Computed properties of WSeO6 (P4/mmm)

WSeO6 was derived from WMoO6 (P4/mmm; itself made from WO3 by substitution) by replacing Mo by Se.

PBEsol: plane-wave DFT (VASP), gave the structure
MACE-MPA-0: machine-learned potential, relaxed for itself

Computing times, on virtual CPUs of a shared server
Method | k-points | One run
PBEsol (VASP) | 10×10×5 | 2.9 min on 1 CPU
r2SCAN (VASP) | 10×10×5 | 3.8 min on 2 CPUs
MACE-MPA-0 | n/a | under 1 s on 1 CPU
One run is the wall time to compute the 8-atom cell from scratch, at fixed geometry with those k-points, plus any analysis of its bands, orbitals and charges, which differs between methods.

A machine-learned potential finds that this structure, once disturbed, distorts and gains at least 120 meV per atom. The density of states is a broadened average over interpolated bands, and can be 20% or more from the value at the Fermi level itself.

Tetragonal, P4/mmm (No. 123), with a = 3.758 Å, c = 7.417 Å
O 2g (0, 0, 0.245), 2f (0, 1/2, 0), 2e (0, 1/2, 1/2)
Se 1a (0, 0, 0)
W 1b (0, 0, 1/2)

Property | Method and value
Formation energy (eV/atom) | PBEsol gives −1.095
Volume per atom (Å³) | PBEsol gives 13.09, MACE-MPA-0 gives 13.61
Bulk modulus (GPa) | MACE-MPA-0 gives 128
Density of states at E_F (states/eV per atom) | PBEsol gives 0.46

It has no band gap in PBEsol, and the states at the Fermi level are mainly O p.

At 0 K, MACE-MPA-0 finds it unstable, with imaginary vibration at the zone centre (down to 362i cm⁻¹).